Computed properties of In4Sb3Cl3 (P2/m)

In4Sb3Cl3 was modelled from In4As3Cl3 (P-1; itself made from In2Se3 by substitution) by replacing As by Sb.

How was it computed?
GPAW relaxed the cell in PBE+D3(BJ), with GPAW's PBE PAW data sets, plane waves to 550 eV, Gaussian smearing of 0.1 eV, D3(BJ) dispersion.

Computing times, on virtual CPUs of a shared server
Method | k-points | One run
PBE+D3(BJ) (GPAW) | 8×5×4 | 2.9 min on 8 CPUs
LAK (VASP) | 8×5×4 | not given
One run is the wall time to compute the 10-atom cell from scratch, at fixed geometry with those k-points, plus any analysis of its bands, orbitals and charges, which differs between methods.

A machine-learned potential finds that this structure, once disturbed, distorts and gains at least 22 meV per atom. The density of states is a broadened average over interpolated bands, and can be 20% or more from the value at the Fermi level itself.

What does the calculation predict?
Method | Formation energy (eV/atom) | Volume per atom (Å³) | Density of states at E_F (states/eV per atom)
PBE+D3(BJ) | −0.386 | 29.80 | 0.28

It has no band gap in PBE+D3(BJ). Local-orbital LDA in the program SIESTA has no result, as its relaxation didn't settle in 14 steps. Local-orbital LDA in the program CP2K has no result, as its relaxation didn't settle in 14 steps.

Where are the atoms?
The crystal is monoclinic (P2/m). Its primitive cell in extended XYZ format, in Å:
10
Lattice="4.7478 0.001 0.0061 -0.0019 6.629 0.4006 -0.0123 0.5416 9.5006" pbc="T T T"
Cl 0 0 0
Cl 2.369 5.78 3.264
Cl 2.365 1.391 6.644
Sb -0.008 4.682 5.888
Sb 2.373 3.315 0.203
Sb -0.006 2.489 4.013
In -0.003 4.363 1.748
In 2.363 5.511 7.28
In 2.37 1.66 2.627
In -0.011 2.807 8.153